Relaxed structures: In2BiSbTe4

One point defect at a time was put into In2BiSbTe4: Sb vacancy; Bi vacancy; In-on-Bi antisite. The perfect cell has 32 atoms. Its lattice was held, and the atoms relaxed.

In2BiSbTe4 (P2/m), relaxed in SOGGA (VASP):
{"group": "P2/m", "cell": {"a": 7.669, "b": 4.416, "c": 7.691, "beta": 109.34}, "sites": [["Bi", "1a", 0, 0, 0], ["In", "1f", 0, 0.5, 0.5], ["In", "1g", 0.5, 0, 0.5], ["Sb", "1e", 0.5, 0.5, 0], ["Te", "2m", 0.2545, 0, 0.7562], ["Te", "2n", 0.2556, 0.5, 0.2469]]}

In2BiSbTe4 (P2/m), relaxed in r2SCAN+D3(BJ) (our DFT code):
{"group": "P2/m", "cell": {"a": 7.771, "b": 4.476, "c": 7.789, "beta": 109.47}, "sites": [["Bi", "1a", 0, 0, 0], ["In", "1e", 0.5, 0.5, 0], ["In", "1g", 0.5, 0, 0.5], ["Sb", "1f", 0, 0.5, 0.5], ["Te", "2m", 0.2424, 0, 0.7459], ["Te", "2n", 0.2447, 0.5, 0.2544]]}

In2BiSbTe4 (P2/m), relaxed in PBEsol+D3(BJ) (SIESTA):
{"group": "P2/m", "cell": {"a": 7.616, "b": 4.38, "c": 7.698, "beta": 109.24}, "sites": [["Bi", "1a", 0, 0, 0], ["In", "1e", 0.5, 0.5, 0], ["In", "1g", 0.5, 0, 0.5], ["Sb", "1f", 0, 0.5, 0.5], ["Te", "2m", 0.2471, 0, 0.747], ["Te", "2n", 0.2501, 0.5, 0.2561]]}

A neutral Sb vacancy in In2BiSbTe4 (P2/m), 32-atom cell, relaxed in r2SCAN (our DFT code):
{"group": "C2/m", "cell": {"a": 15.605, "b": 18.063, "c": 9.09, "beta": 124.82}, "sites": [["Bi", "8j", 0.245, 0.3768, 0.9889], ["In", "2c", 0, 0, 0.5], ["In", "2d", 0, 0.5, 0.5], ["In", "4h", 0, 0.2488, 0.5], ["In", "8j", 0.247, 0.1245, 0.4928], ["Sb", "2b", 0, 0.5, 0], ["Sb", "4g", 0, 0.2405, 0], ["Te", "4i", 0.2413, 0.5, 0.7434], ["Te", "4i", 0.2452, 0.5, 0.2424], ["Te", "8j", 0.0011, 0.3794, 0.7506], ["Te", "8j", 0.0011, 0.1307, 0.7567], ["Te", "8j", 0.2459, 0.2501, 0.2428]]}

A neutral Sb vacancy in In2BiSbTe4 (P2/m), 32-atom cell, relaxed in PBEsol (our DFT code):
{"group": "C2/m", "cell": {"a": 15.429, "b": 17.787, "c": 8.949, "beta": 125.11}, "sites": [["Bi", "8j", 0.2498, 0.1232, 0.0052], ["In", "2c", 0, 0, 0.5], ["In", "2d", 0, 0.5, 0.5], ["In", "4h", 0, 0.2463, 0.5], ["In", "8j", 0.2484, 0.1234, 0.4932], ["Sb", "2b", 0, 0.5, 0], ["Sb", "4g", 0, 0.2474, 0], ["Te", "4i", 0.2464, 0.5, 0.2461], ["Te", "4i", 0.2498, 0.5, 0.7498], ["Te", "8j", 0.0001, 0.1293, 0.7508], ["Te", "8j", 0.0005, 0.3767, 0.7526], ["Te", "8j", 0.2465, 0.2503, 0.2466]]}

A neutral Sb vacancy in In2BiSbTe4 (P2/m), 32-atom cell, relaxed in SOGGA (VASP):
{"group": "C2/m", "cell": {"a": 15.339, "b": 17.666, "c": 8.883, "beta": 125.21}, "sites": [["Bi", "8j", 0.2493, 0.1232, 0.0048], ["In", "2c", 0, 0, 0.5], ["In", "2d", 0, 0.5, 0.5], ["In", "4h", 0, 0.2458, 0.5], ["In", "8j", 0.2489, 0.1236, 0.4941], ["Sb", "2b", 0, 0.5, 0], ["Sb", "4g", 0, 0.2483, 0], ["Te", "4i", 0.247, 0.5, 0.2483], ["Te", "4i", 0.2493, 0, 0.2511], ["Te", "8j", 0.0002, 0.3763, 0.751], ["Te", "8j", 0.0006, 0.1283, 0.2497], ["Te", "8j", 0.2469, 0.2505, 0.2485]]}

A neutral Sb vacancy in In2BiSbTe4 (P2/m), 32-atom cell, relaxed in r2SCAN+D3(BJ) (our DFT code):
{"group": "C2/m", "cell": {"a": 15.542, "b": 17.904, "c": 8.983, "beta": 125.17}, "sites": [["Bi", "8j", 0.2494, 0.1231, 0.0057], ["In", "2a", 0, 0, 0], ["In", "2b", 0, 0.5, 0], ["In", "4g", 0, 0.2542, 0], ["In", "8j", 0.248, 0.3765, 0.5029], ["Sb", "2c", 0, 0, 0.5], ["Sb", "4h", 0, 0.2538, 0.5], ["Te", "4i", 0.2465, 0, 0.7471], ["Te", "4i", 0.2486, 0, 0.2481], ["Te", "8j", 0.0005, 0.3713, 0.7479], ["Te", "8j", 0.0006, 0.123, 0.7501], ["Te", "8j", 0.2468, 0.25, 0.7467]]}

A neutral Sb vacancy in In2BiSbTe4 (P2/m), 32-atom cell, relaxed in PBEsol+D3(BJ) (SIESTA):
{"group": "C2/m", "cell": {"a": 15.232, "b": 17.52, "c": 8.867, "beta": 124.95}, "sites": [["Bi", "8j", 0.2492, 0.3766, 0.9931], ["In", "2a", 0, 0, 0], ["In", "2b", 0, 0.5, 0], ["In", "4g", 0, 0.2602, 0], ["In", "8j", 0.2493, 0.3765, 0.5041], ["Sb", "2c", 0, 0, 0.5], ["Sb", "4h", 0, 0.2514, 0.5], ["Te", "4i", 0.2467, 0.5, 0.7436], ["Te", "4i", 0.2479, 0, 0.7458], ["Te", "8j", 0.0008, 0.1251, 0.2493], ["Te", "8j", 0.0014, 0.377, 0.2586], ["Te", "8j", 0.2483, 0.2487, 0.7448]]}

A neutral Bi vacancy in In2BiSbTe4 (P2/m), 32-atom cell, relaxed in r2SCAN (our DFT code):
{"group": "C2/m", "cell": {"a": 15.605, "b": 18.063, "c": 9.09, "beta": 124.82}, "sites": [["Bi", "2b", 0, 0.5, 0], ["Bi", "4g", 0, 0.2456, 0], ["In", "2c", 0, 0, 0.5], ["In", "2d", 0, 0.5, 0.5], ["In", "4h", 0, 0.2437, 0.5], ["In", "8j", 0.2466, 0.1241, 0.4917], ["Sb", "8j", 0.249, 0.3779, 0.9914], ["Te", "4i", 0.2469, 0.5, 0.7567], ["Te", "4i", 0.2492, 0.5, 0.239], ["Te", "8j", 0.0042, 0.3765, 0.7521], ["Te", "8j", 0.0047, 0.128, 0.7535], ["Te", "8j", 0.2498, 0.2488, 0.2421]]}

A neutral Bi vacancy in In2BiSbTe4 (P2/m), 32-atom cell, relaxed in PBEsol (our DFT code):
{"group": "C2/m", "cell": {"a": 15.429, "b": 17.787, "c": 8.949, "beta": 125.11}, "sites": [["Bi", "2b", 0, 0.5, 0], ["Bi", "4g", 0, 0.2471, 0], ["In", "2c", 0, 0, 0.5], ["In", "2d", 0, 0.5, 0.5], ["In", "4h", 0, 0.2424, 0.5], ["In", "8j", 0.2479, 0.1237, 0.493], ["Sb", "8j", 0.2497, 0.1228, 0.0059], ["Te", "4i", 0.2477, 0.5, 0.7553], ["Te", "4i", 0.2493, 0, 0.7572], ["Te", "8j", 0.0034, 0.3757, 0.7495], ["Te", "8j", 0.0043, 0.1255, 0.7539], ["Te", "8j", 0.2496, 0.25, 0.7559]]}

A neutral Bi vacancy in In2BiSbTe4 (P2/m), 32-atom cell, relaxed in SOGGA (VASP):
{"group": "C2/m", "cell": {"a": 15.339, "b": 17.666, "c": 8.883, "beta": 125.21}, "sites": [["Bi", "2b", 0, 0.5, 0], ["Bi", "4g", 0, 0.2479, 0], ["In", "2c", 0, 0, 0.5], ["In", "2d", 0, 0.5, 0.5], ["In", "4h", 0, 0.2413, 0.5], ["In", "8j", 0.2484, 0.1236, 0.4939], ["Sb", "8j", 0.2495, 0.1229, 0.0057], ["Te", "4i", 0.2489, 0, 0.7556], ["Te", "4i", 0.249, 0.5, 0.7548], ["Te", "8j", 0.003, 0.3753, 0.7469], ["Te", "8j", 0.004, 0.1243, 0.7542], ["Te", "8j", 0.2492, 0.2496, 0.7541]]}

A neutral Bi vacancy in In2BiSbTe4 (P2/m), 32-atom cell, relaxed in r2SCAN+D3(BJ) (our DFT code):
{"group": "C2/m", "cell": {"a": 15.542, "b": 17.904, "c": 8.983, "beta": 125.17}, "sites": [["Bi", "2b", 0, 0.5, 0], ["Bi", "4g", 0, 0.2469, 0], ["In", "2c", 0, 0, 0.5], ["In", "2d", 0, 0.5, 0.5], ["In", "4h", 0, 0.2423, 0.5], ["In", "8j", 0.2482, 0.124, 0.0025], ["Sb", "8j", 0.2489, 0.1224, 0.4913], ["Te", "4i", 0.2483, 0.5, 0.7408], ["Te", "4i", 0.2493, 0, 0.7414], ["Te", "8j", 0.0028, 0.376, 0.2571], ["Te", "8j", 0.0047, 0.1253, 0.254], ["Te", "8j", 0.2497, 0.2506, 0.7447]]}

A neutral Bi vacancy in In2BiSbTe4 (P2/m), 32-atom cell, relaxed in PBEsol+D3(BJ) (SIESTA):
{"group": "C2/m", "cell": {"a": 15.232, "b": 17.52, "c": 8.867, "beta": 124.95}, "sites": [["Bi", "2b", 0, 0.5, 0], ["Bi", "4g", 0, 0.2483, 0], ["In", "2c", 0, 0, 0.5], ["In", "2d", 0, 0.5, 0.5], ["In", "4h", 0, 0.2361, 0.5], ["In", "8j", 0.2492, 0.1238, 0.0032], ["Sb", "8j", 0.249, 0.123, 0.492], ["Te", "4i", 0.2484, 0, 0.7435], ["Te", "4i", 0.2488, 0, 0.2517], ["Te", "8j", 0.0019, 0.3742, 0.2603], ["Te", "8j", 0.0029, 0.1196, 0.2465], ["Te", "8j", 0.2484, 0.2488, 0.7461]]}

A neutral In-on-Bi antisite in In2BiSbTe4 (P2/m), 32-atom cell, relaxed in r2SCAN (our DFT code):
{"group": "C2/m", "cell": {"a": 15.605, "b": 18.063, "c": 9.09, "beta": 124.82}, "sites": [["Bi", "2b", 0, 0.5, 0], ["Bi", "4g", 0, 0.2483, 0], ["In", "2a", 0, 0, 0], ["In", "2c", 0, 0, 0.5], ["In", "2d", 0, 0.5, 0.5], ["In", "4h", 0, 0.2467, 0.5], ["In", "8j", 0.2495, 0.3751, 0.5008], ["Sb", "8j", 0.2486, 0.1238, 0.0022], ["Te", "4i", 0.2479, 0.5, 0.2375], ["Te", "4i", 0.2484, 0, 0.2398], ["Te", "8j", 0.0045, 0.1251, 0.7579], ["Te", "8j", 0.0053, 0.3756, 0.757], ["Te", "8j", 0.2479, 0.2497, 0.2404]]}

A neutral In-on-Bi antisite in In2BiSbTe4 (P2/m), 32-atom cell, relaxed in PBEsol (our DFT code):
{"group": "C2/m", "cell": {"a": 15.429, "b": 17.787, "c": 8.949, "beta": 125.11}, "sites": [["Bi", "2b", 0, 0.5, 0], ["Bi", "4g", 0, 0.2482, 0], ["In", "2a", 0, 0, 0], ["In", "2c", 0, 0, 0.5], ["In", "2d", 0, 0.5, 0.5], ["In", "4h", 0, 0.247, 0.5], ["In", "8j", 0.2495, 0.3756, 0.5011], ["Sb", "8j", 0.2487, 0.1242, 0.0021], ["Te", "4i", 0.2487, 0.5, 0.2401], ["Te", "4i", 0.2492, 0, 0.2425], ["Te", "8j", 0.0034, 0.1249, 0.7549], ["Te", "8j", 0.0052, 0.3754, 0.7544], ["Te", "8j", 0.249, 0.2503, 0.2427]]}

A neutral In-on-Bi antisite in In2BiSbTe4 (P2/m), 32-atom cell, relaxed in SOGGA (VASP):
{"group": "C2/m", "cell": {"a": 15.339, "b": 17.666, "c": 8.883, "beta": 125.21}, "sites": [["Bi", "2b", 0, 0.5, 0], ["Bi", "4g", 0, 0.248, 0], ["In", "2a", 0, 0, 0], ["In", "2c", 0, 0, 0.5], ["In", "2d", 0, 0.5, 0.5], ["In", "4h", 0, 0.2472, 0.5], ["In", "8j", 0.2495, 0.3755, 0.501], ["Sb", "8j", 0.2487, 0.1241, 0.0022], ["Te", "4i", 0.2495, 0.5, 0.2423], ["Te", "4i", 0.2497, 0, 0.2448], ["Te", "8j", 0.0028, 0.1247, 0.7527], ["Te", "8j", 0.0047, 0.3754, 0.7523], ["Te", "8j", 0.2499, 0.2505, 0.2452]]}

A neutral In-on-Bi antisite in In2BiSbTe4 (P2/m), 32-atom cell, relaxed in r2SCAN+D3(BJ) (our DFT code):
{"group": "C2/m", "cell": {"a": 15.542, "b": 17.904, "c": 8.983, "beta": 125.17}, "sites": [["Bi", "2b", 0, 0.5, 0], ["Bi", "4g", 0, 0.2481, 0], ["In", "2a", 0, 0, 0], ["In", "2c", 0, 0, 0.5], ["In", "2d", 0, 0.5, 0.5], ["In", "4h", 0, 0.2471, 0.5], ["In", "8j", 0.2495, 0.3754, 0.9981], ["Sb", "8j", 0.2484, 0.1239, 0.4947], ["Te", "4i", 0.2487, 0.5, 0.2567], ["Te", "4i", 0.2492, 0, 0.2553], ["Te", "8j", 0.0035, 0.1249, 0.2522], ["Te", "8j", 0.0044, 0.3755, 0.255], ["Te", "8j", 0.249, 0.25, 0.2542]]}

A neutral In-on-Bi antisite in In2BiSbTe4 (P2/m), 32-atom cell, relaxed in PBEsol+D3(BJ) (SIESTA):
{"group": "C2/m", "cell": {"a": 15.232, "b": 17.52, "c": 8.867, "beta": 124.95}, "sites": [["Bi", "2b", 0, 0.5, 0], ["Bi", "4g", 0, 0.2485, 0], ["In", "2a", 0, 0, 0], ["In", "2c", 0, 0, 0.5], ["In", "2d", 0, 0.5, 0.5], ["In", "4h", 0, 0.2467, 0.5], ["In", "8j", 0.249, 0.3757, 0.9974], ["Sb", "8j", 0.248, 0.1243, 0.4947], ["Te", "4i", 0.2497, 0, 0.2524], ["Te", "4i", 0.2499, 0, 0.7449], ["Te", "8j", 0.001, 0.1242, 0.2515], ["Te", "8j", 0.0038, 0.3752, 0.2579], ["Te", "8j", 0.2493, 0.2493, 0.7468]]}
